Relaxed structures: Nb3CN2

Films of Nb3CN2 with (10-10) faces were cut to different thicknesses. Each has the bulk's composition, and bare surfaces. Indices refer to the conventional cell of the ordered crystal (P-62m). On the hexagonal axes of the simpler crystal in which C and N aren't told apart, (10-10) is of the type {11-20}. The in-plane lattice was held at the bulk's, and all atoms relaxed.

Nb3CN2 (P-62m), relaxed in PBEsol (VASP):
{"group": "P-62m", "cell": {"a": 5.135, "c": 2.843}, "sites": [["C", "1a", 0, 0, 0], ["N", "2c", "1/3", "2/3", 0], ["Nb", "3g", 0, 0.6659, 0.5]]}

The (10-10) surface of Nb3CN2 (P-62m), 4.4 Å film, relaxed in r2SCAN (VASP):
6
Lattice="5.1734 0 0 0 2.8597 0 0 0 15.9716" pbc="T T F"
Nb 1.603 1.43 6.594
N 0.103 0 6.652
C 2.596 0 7.986
Nb 4.337 1.43 7.986
N 0.103 0 9.32
Nb 1.603 1.43 9.377

The (10-10) surface of Nb3CN2 (P-62m), 4.4 Å film, relaxed in PBEsol (VASP):
6
Lattice="5.1347 0 0 0 2.843 0 0 0 15.9716" pbc="T T F"
Nb 1.597 1.421 6.601
N 0.105 0 6.667
C 2.564 0 7.986
Nb 4.303 1.421 7.986
N 0.105 0 9.305
Nb 1.597 1.421 9.371

The (10-10) surface of Nb3CN2 (P-62m), 8.9 Å film, relaxed in r2SCAN (VASP):
12
Lattice="5.1734 0 0 0 2.8597 0 0 0 20.4182" pbc="T T F"
Nb 1.59 1.43 6.587
N 0.116 0 6.674
C 2.6 0 7.912
Nb 4.322 1.43 7.972
N 5.165 0 9.471
Nb 1.727 1.43 9.472
N 2.578 0 10.948
Nb 4.314 1.43 10.946
Nb 1.735 1.43 12.447
C 0.013 0 12.506
N 2.703 0 13.744
Nb 4.177 1.43 13.831

The (10-10) surface of Nb3CN2 (P-62m), 8.9 Å film, relaxed in PBEsol (VASP):
12
Lattice="5.1347 0 0 0 2.843 0 0 0 20.4182" pbc="T T F"
Nb 1.591 1.421 6.603
N 0.121 0 6.698
C 2.568 0 7.944
Nb 4.291 1.421 7.978
N 5.123 0 9.469
Nb 1.71 1.421 9.478
N 2.556 0 10.949
Nb 4.277 1.421 10.94
Nb 1.723 1.421 12.44
C 0.001 0 12.474
N 2.689 0 13.72
Nb 4.159 1.421 13.815

The (10-10) surface of Nb3CN2 (P-62m), 13.3 Å film, relaxed in r2SCAN (VASP):
18
Lattice="5.1734 0 0 0 2.8597 0 0 0 24.8647" pbc="T T F"
Nb 1.597 1.43 6.574
N 0.12 0 6.653
C 2.604 0 7.895
Nb 4.327 1.43 7.952
N 5.169 0 9.451
Nb 1.728 1.43 9.451
N 2.577 0 10.939
Nb 4.304 1.43 10.932
C 5.164 0 12.432
Nb 1.72 1.43 12.432
N 2.577 0 13.926
Nb 4.304 1.43 13.933
N 5.169 0 15.414
Nb 1.728 1.43 15.414
Nb 4.327 1.43 16.913
C 2.604 0 16.97
N 0.12 0 18.212
Nb 1.597 1.43 18.291

The (10-10) surface of Nb3CN2 (P-62m), 13.3 Å film, relaxed in PBEsol (VASP):
18
Lattice="5.1347 0 0 0 2.843 0 0 0 24.8647" pbc="T T F"
Nb 1.599 1.421 6.606
N 0.124 0 6.698
C 2.573 0 7.944
Nb 4.297 1.421 7.978
N 5.129 0 9.471
Nb 1.71 1.421 9.471
Nb 4.269 1.421 10.94
N 2.558 0 10.953
C 5.124 0 12.432
Nb 1.708 1.421 12.432
N 2.558 0 13.912
Nb 4.269 1.421 13.924
N 5.129 0 15.394
Nb 1.71 1.421 15.394
C 2.573 0 16.921
Nb 4.297 1.421 16.887
N 0.124 0 18.167
Nb 1.599 1.421 18.259

The (10-10) surface of Nb3CN2 (P-62m), 17.8 Å film, relaxed in r2SCAN (VASP):
24
Lattice="5.1734 0 0 0 2.8597 0 0 0 29.3113" pbc="T T F"
N 0.124 0 6.636
Nb 1.6 1.43 6.557
C 2.607 0 7.878
Nb 4.331 1.43 7.933
N 0 0 9.432
Nb 1.733 1.43 9.432
N 2.578 0 10.923
Nb 4.31 1.43 10.914
C 5.164 0 12.416
Nb 1.719 1.43 12.414
N 2.577 0 13.91
Nb 4.297 1.43 13.91
N 5.164 0 15.401
Nb 1.71 1.43 15.401
C 2.578 0 16.895
Nb 4.306 1.43 16.897
N 5.165 0 18.389
Nb 1.724 1.43 18.397
N 2.587 0 19.879
Nb 4.319 1.43 19.879
C 0.02 0 21.434
Nb 1.744 1.43 21.379
N 2.711 0 22.676
Nb 4.187 1.43 22.755

The (10-10) surface of Nb3CN2 (P-62m), 17.8 Å film, relaxed in PBEsol (VASP):
24
Lattice="5.1347 0 0 0 2.843 0 0 0 29.3113" pbc="T T F"
Nb 1.601 1.421 6.604
N 0.127 0 6.695
C 2.575 0 7.941
Nb 4.3 1.421 7.976
N 5.133 0 9.468
Nb 1.715 1.421 9.47
Nb 4.276 1.421 10.939
N 2.558 0 10.952
C 5.125 0 12.43
Nb 1.709 1.421 12.432
N 2.559 0 13.916
Nb 4.265 1.421 13.917
N 5.126 0 15.396
Nb 1.698 1.421 15.395
C 2.558 0 16.881
Nb 4.276 1.421 16.88
N 5.125 0 18.359
Nb 1.708 1.421 18.373
N 2.565 0 19.843
Nb 4.283 1.421 19.841
Nb 1.733 1.421 21.336
C 0.008 0 21.37
N 2.695 0 22.617
Nb 4.168 1.421 22.708
